Relaxed structures: Zr3Ge3N8

In Zr3Ge3N8, every Zr atom was replaced by Sn or Hf. Each began in the structure of Zr3Ge3N8, and the atoms and the lattice relaxed within its symmetry.

Hf3Ge3N8 (R3), relaxed in PBEsol (VASP):
{"group": "R3", "cell": {"a": 9.358, "c": 6.809}, "sites": [["Ge", "9b", 0.0689, 0.222, 0.1087], ["Hf", "9b", 0.0979, 0.5464, 0.2302], ["N", "3a", 0, 0, 0.0561], ["N", "3a", 0, 0, 0.476], ["N", "9b", 0.0247, 0.4442, 0.5237], ["N", "9b", 0.1324, 0.7794, 0.2934]]}
